Crystal record: Zr4V4Sn3Ge (I4mm)

Zr4V4Sn3Ge was built from ZrVSi (P4/nmm) by replacing Si by Sn, then replacing 25% of the Sn by Ge in an ordered pattern.

We optimised the atoms and lattice with plane-wave PBEsol, keeping the symmetry. For comparison we relaxed it with the hybrid HSE12s, the machine-learned potential PET-MAD-S 1.6 and r2SCAN.

Computing times, on virtual CPUs of a shared AMD EPYC server
Method | k-points | One run
PBEsol | 6×6×6 | 56 s on 1 CPU
r2SCAN | 6×6×6 | 68 s on 1 CPU
HSE12s | 6×6×6 | 92 s on 8 CPUs
PET-MAD-S 1.6 | n/a | under 1 s on 1 CPU
One run is the wall time to compute the 12-atom cell from scratch, at fixed geometry with those k-points, plus any analysis of its bands, orbitals and charges, which differs between methods.

HSE12s tends to make a metal's bands too wide and its moments too large, so a GGA is often nearer to measurement. HSE12s is a refit of the screened hybrid HSE06, with more exact exchange of half the range. The density of states is a broadened average over interpolated bands, and can be 20% or more from the value at the Fermi level itself.

data_Zr4V4Sn3Ge
_symmetry_space_group_name_H-M 'I4mm'
_symmetry_Int_Tables_number 107
_cell_length_a 5.403
_cell_length_b 5.403
_cell_length_c 15.131
_cell_angle_alpha 90
_cell_angle_beta 90
_cell_angle_gamma 90
loop_
_atom_site_label
_atom_site_fract_x
_atom_site_fract_y
_atom_site_fract_z
Ge1 0 0 0.1233
Sn1 0 0 0.6277
Sn2 0 0.5 0.3743
V1 0.2375 0.2375 0.2468
Zr1 0 0 0.9372
Zr2 0 0 0.4332
Zr3 0 0.5 0.0715

Property | PBEsol | HSE12s | PET-MAD-S 1.6 | r2SCAN
Formation energy (eV/atom) | −0.429 | n/a | −0.439 | −0.437
Volume per atom (Å³) | 18.40 | 18.69 | 19.10 | 18.91
Bulk modulus (GPa) | n/a | n/a | 122 | 133
Density of states within 0.4 eV of E_F (states/eV per atom) | 0.59 | 0.36 | n/a | 0.53
Shear modulus (GPa) | n/a | n/a | 48 | 37
Debye temperature from elasticity (K) | n/a | n/a | 322 | 285

It has no band gap in PBEsol, and the states at the Fermi level are mainly V d and Zr d. It has none in HSE12s either.

At 0 K, PBEsol finds almost no stiffness against one strain, though r2SCAN finds no imaginary vibration at the zone centre. Its PBEsol energy of mixing from ZrVSn and ZrVGe in the P4/nmm structure is +16 meV/atom.